TaNbSi2 (R-3m)

The starting structure is that of TaC (Fm-3m), with C replaced by Si and half of the Ta replaced by Nb in one ordered arrangement.

Method
The geometry is from PBEsol (our DFT code, 420 eV cutoff) under symmetry constraints. Single-point runs followed with r2SCAN (our DFT code). Values from the machine-learned potential MACE-MPA-0 and PBE (VASP) follow a separate relaxation.

Computing times, on virtual CPUs of a shared Intel Xeon (Granite Rapids) server
Method | k-points | One run
PBEsol (our DFT code) | 11×11×11 | 28 s on 1 CPU
PBE (VASP) | 11×11×11 | not given
r2SCAN (our DFT code) | 11×11×11 | 67 s on 1 CPU
MACE-MPA-0 | n/a | under 1 s on 1 CPU
One run is the wall time to compute the 4-atom cell from scratch, at fixed geometry with those k-points, plus any analysis of its bands, orbitals and charges, which differs between methods.

A machine-learned potential finds that this structure, once disturbed, distorts and gains at least 359 meV per atom. The density of states is a broadened average over interpolated bands, and can be 20% or more from the value at the Fermi level itself. The Fermi velocity is from interpolated bands, which at times puts it 10 to 20% too low.

Properties
Formation energy (eV/atom): PBEsol gives −0.170, MACE-MPA-0 gives −0.146, PBE gives −0.131
Volume per atom (Å³): PBEsol gives 16.58, MACE-MPA-0 gives 16.46, PBE gives 17.11
Bulk modulus (GPa): MACE-MPA-0 gives 115
Density of states at E_F (states/eV per atom): PBEsol gives 0.62, r2SCAN gives 0.55, PBE gives 0.62
Mean Fermi velocity (10⁵ m/s): PBEsol gives 5.6, r2SCAN gives 6.0, PBE gives 5.5

It has no band gap in PBEsol, and the states at the Fermi level are mainly Nb d and Ta d.

Stability
At 0 K, MACE-MPA-0 finds it unstable, with imaginary vibration in a supercell of 32 atoms (down to 70i cm⁻¹).

Structure
data_TaNbSi2
_symmetry_space_group_name_H-M 'R-3m'
_symmetry_Int_Tables_number 166
_cell_length_a 3.608
_cell_length_b 3.608
_cell_length_c 17.65
_cell_angle_alpha 90
_cell_angle_beta 90
_cell_angle_gamma 120
loop_
_atom_site_label
_atom_site_fract_x
_atom_site_fract_y
_atom_site_fract_z
Si1 0 0 0.2498
Nb1 0 0 0
Ta1 0 0 0.5